Relaxed structures: C7H3ClN2O2

Hydrostatic pressure was applied to C7H3ClN2O2. The atoms and the lattice relaxed at each pressure.

C7H3ClN2O2 (P-1), at 1.5 GPa, relaxed in r2SCAN+D3(BJ):
{"group": "P-1", "cell": {"a": 6.891, "b": 7.105, "c": 7.558, "alpha": 110.73, "beta": 104.64, "gamma": 92.06}, "sites": [["C", "2i", 0.077, 0.0715, 0.2815], ["C", "2i", 0.2812, 0.1613, 0.3824], ["C", "2i", 0.3172, 0.6678, 0.4252], ["C", "2i", 0.357, 0.1992, 0.583], ["C", "2i", 0.3938, 0.7116, 0.6257], ["C", "2i", 0.4055, 0.2067, 0.2784], ["C", "2i", 0.4444, 0.7119, 0.3236], ["Cl", "2i", 0.0669, 0.5746, 0.3092], ["H", "2i", 0.2651, 0.1631, 0.6665], ["H", "2i", 0.2962, 0.6843, 0.7078], ["H", "2i", 0.3452, 0.1752, 0.1228], ["N", "2i", 0.088, 0.0044, 0.8024], ["N", "2i", 0.3742, 0.6614, 0.1116], ["O", "2i", 0.2898, 0.4887, 0.0079], ["O", "2i", 0.4097, 0.7927, 0.0505]]}

C7H3ClN2O2 (P-1), at 1.5 GPa, relaxed in r2SCAN+D3(BJ)-ATM:
{"group": "P-1", "cell": {"a": 6.906, "b": 7.128, "c": 7.569, "alpha": 110.69, "beta": 104.7, "gamma": 92.08}, "sites": [["C", "2i", 0.0776, 0.0717, 0.2822], ["C", "2i", 0.2814, 0.1613, 0.3828], ["C", "2i", 0.3177, 0.668, 0.4252], ["C", "2i", 0.3573, 0.1994, 0.5831], ["C", "2i", 0.3944, 0.712, 0.6255], ["C", "2i", 0.4054, 0.2063, 0.2788], ["C", "2i", 0.4445, 0.7118, 0.3236], ["Cl", "2i", 0.0678, 0.5747, 0.3093], ["H", "2i", 0.2655, 0.1635, 0.6666], ["H", "2i", 0.2969, 0.6849, 0.7074], ["H", "2i", 0.3451, 0.1746, 0.1232], ["N", "2i", 0.0872, 0.004, 0.8013], ["N", "2i", 0.3743, 0.6613, 0.1116], ["O", "2i", 0.2901, 0.4891, 0.0085], ["O", "2i", 0.4097, 0.7921, 0.0507]]}

C7H3ClN2O2 (P-1), at 1.5 GPa, relaxed in HSE06+D3(BJ):
{"group": "P-1", "cell": {"a": 6.911, "b": 7.2, "c": 7.57, "alpha": 110.14, "beta": 105.25, "gamma": 92.31}, "sites": [["C", "2i", 0.0757, 0.0694, 0.283], ["C", "2i", 0.2805, 0.1599, 0.3821], ["C", "2i", 0.3183, 0.6685, 0.4285], ["C", "2i", 0.3585, 0.2014, 0.5828], ["C", "2i", 0.3974, 0.7153, 0.629], ["C", "2i", 0.4022, 0.2021, 0.2763], ["C", "2i", 0.4432, 0.7098, 0.3255], ["Cl", "2i", 0.0687, 0.5744, 0.3144], ["H", "2i", 0.2679, 0.1672, 0.6674], ["H", "2i", 0.3015, 0.6901, 0.7125], ["H", "2i", 0.3404, 0.1676, 0.1201], ["N", "2i", 0.0889, 0.0065, 0.7979], ["N", "2i", 0.3696, 0.6571, 0.1136], ["O", "2i", 0.29, 0.4868, 0.0143], ["O", "2i", 0.3971, 0.7854, 0.0501]]}

C7H3ClN2O2 (P-1), at 3 GPa, relaxed in HSE06+D3(BJ):
{"group": "P-1", "cell": {"a": 6.805, "b": 6.94, "c": 7.482, "alpha": 110.56, "beta": 104.52, "gamma": 92.38}, "sites": [["C", "2i", 0.072, 0.0705, 0.2789], ["C", "2i", 0.279, 0.1614, 0.3812], ["C", "2i", 0.3146, 0.6679, 0.4271], ["C", "2i", 0.3556, 0.1986, 0.5825], ["C", "2i", 0.3923, 0.711, 0.6282], ["C", "2i", 0.4044, 0.2073, 0.2763], ["C", "2i", 0.4433, 0.7124, 0.3245], ["Cl", "2i", 0.062, 0.5749, 0.3112], ["H", "2i", 0.2624, 0.1618, 0.667], ["H", "2i", 0.2935, 0.6836, 0.7114], ["H", "2i", 0.3428, 0.1761, 0.1196], ["N", "2i", 0.0941, 0.0068, 0.8068], ["N", "2i", 0.3712, 0.6609, 0.1117], ["O", "2i", 0.2864, 0.4855, 0.0092], ["O", "2i", 0.4052, 0.7937, 0.0496]]}

C7H3ClN2O2 (P-1), at 6 GPa, relaxed in r2SCAN+D3(BJ):
{"group": "P-1", "cell": {"a": 6.575, "b": 6.688, "c": 7.362, "alpha": 103.36, "beta": 111.56, "gamma": 92.53}, "sites": [["C", "2i", 0.0732, 0.0648, 0.2741], ["C", "2i", 0.1631, 0.2735, 0.3816], ["C", "2i", 0.1929, 0.3487, 0.5835], ["C", "2i", 0.2154, 0.4039, 0.2774], ["C", "2i", 0.282, 0.5534, 0.6775], ["C", "2i", 0.2941, 0.6111, 0.3729], ["C", "2i", 0.331, 0.687, 0.5747], ["Cl", "2i", 0.4211, 0.9436, 0.6923], ["H", "2i", 0.1521, 0.2529, 0.6683], ["H", "2i", 0.1913, 0.3414, 0.1213], ["H", "2i", 0.3251, 0.7131, 0.2898], ["N", "2i", 0.0042, 0.1027, 0.8216], ["N", "2i", 0.3314, 0.6234, 0.8918], ["O", "2i", 0.1911, 0.5773, 0.9519], ["O", "2i", 0.4845, 0.2813, 0.9988]]}

C7H3ClN2O2 (P-1), at 6 GPa, relaxed in rVV10:
{"group": "P-1", "cell": {"a": 6.604, "b": 6.7, "c": 7.408, "alpha": 103.43, "beta": 111.49, "gamma": 92.74}, "sites": [["C", "2i", 0.0719, 0.0632, 0.2726], ["C", "2i", 0.1619, 0.273, 0.3798], ["C", "2i", 0.1932, 0.3486, 0.5822], ["C", "2i", 0.2134, 0.4044, 0.2755], ["C", "2i", 0.2829, 0.5547, 0.6765], ["C", "2i", 0.2931, 0.6127, 0.3716], ["C", "2i", 0.3314, 0.6889, 0.5735], ["Cl", "2i", 0.4221, 0.9479, 0.6923], ["H", "2i", 0.1529, 0.252, 0.667], ["H", "2i", 0.1885, 0.3417, 0.119], ["H", "2i", 0.3232, 0.7153, 0.288], ["N", "2i", 0.006, 0.106, 0.8229], ["N", "2i", 0.3345, 0.6262, 0.8914], ["O", "2i", 0.1929, 0.583, 0.9538], ["O", "2i", 0.4778, 0.2789, 0.9992]]}

C7H3ClN2O2 (P-1), at 6 GPa, relaxed in r2SCAN+D3(BJ)-ATM:
{"group": "P-1", "cell": {"a": 6.59, "b": 6.697, "c": 7.369, "alpha": 103.44, "beta": 111.49, "gamma": 92.57}, "sites": [["C", "2i", 0.0733, 0.0651, 0.2744], ["C", "2i", 0.163, 0.2736, 0.3816], ["C", "2i", 0.1929, 0.3487, 0.5834], ["C", "2i", 0.2151, 0.4038, 0.2776], ["C", "2i", 0.2819, 0.5533, 0.6776], ["C", "2i", 0.2938, 0.6107, 0.3732], ["C", "2i", 0.3309, 0.6866, 0.5749], ["Cl", "2i", 0.421, 0.943, 0.6926], ["H", "2i", 0.1522, 0.253, 0.6681], ["H", "2i", 0.1908, 0.3414, 0.1215], ["H", "2i", 0.3248, 0.7127, 0.2903], ["N", "2i", 0.0038, 0.1024, 0.821], ["N", "2i", 0.3315, 0.6232, 0.8919], ["O", "2i", 0.1914, 0.5771, 0.9518], ["O", "2i", 0.4847, 0.2819, 0.9991]]}

C7H3ClN2O2 (P-1), at 6 GPa, relaxed in HSE06+D3(BJ):
{"group": "P-1", "cell": {"a": 6.603, "b": 6.696, "c": 7.361, "alpha": 103.62, "beta": 111.18, "gamma": 92.83}, "sites": [["C", "2i", 0.0733, 0.0638, 0.2743], ["C", "2i", 0.1633, 0.2734, 0.3811], ["C", "2i", 0.1943, 0.349, 0.5829], ["C", "2i", 0.214, 0.4028, 0.2766], ["C", "2i", 0.2825, 0.5538, 0.6766], ["C", "2i", 0.293, 0.6099, 0.3721], ["C", "2i", 0.3306, 0.6867, 0.5736], ["Cl", "2i", 0.4207, 0.9429, 0.6904], ["H", "2i", 0.1544, 0.2533, 0.668], ["H", "2i", 0.1881, 0.3403, 0.1198], ["H", "2i", 0.3229, 0.7116, 0.2886], ["N", "2i", 0.0042, 0.1036, 0.8193], ["N", "2i", 0.3327, 0.6249, 0.8907], ["O", "2i", 0.1942, 0.581, 0.9512], ["O", "2i", 0.4854, 0.281, 0.0024]]}
